Relaxed structures: Al2B2N3P

In Al2B2N3P, every P atom was replaced by As or Sb. Each began in the structure of Al2B2N3P, and the atoms and the lattice relaxed within its symmetry.

Al2B2N3As (Amm2), held on the lattice of Al2B2N3P, relaxed in PBEsol (VASP):
{"group": "Amm2", "cell": {"a": 3.004, "b": 5.951, "c": 8.84}, "sites": [["Al", "4e", 0.5, 0.2268, 0.2682], ["As", "2b", 0.5, 0, 0.602], ["B", "2a", 0, 0, 0.004], ["B", "2a", 0, 0, 0.4689], ["N", "2b", 0.5, 0, 0.1075], ["N", "4d", 0, 0.2452, 0.8906]]}
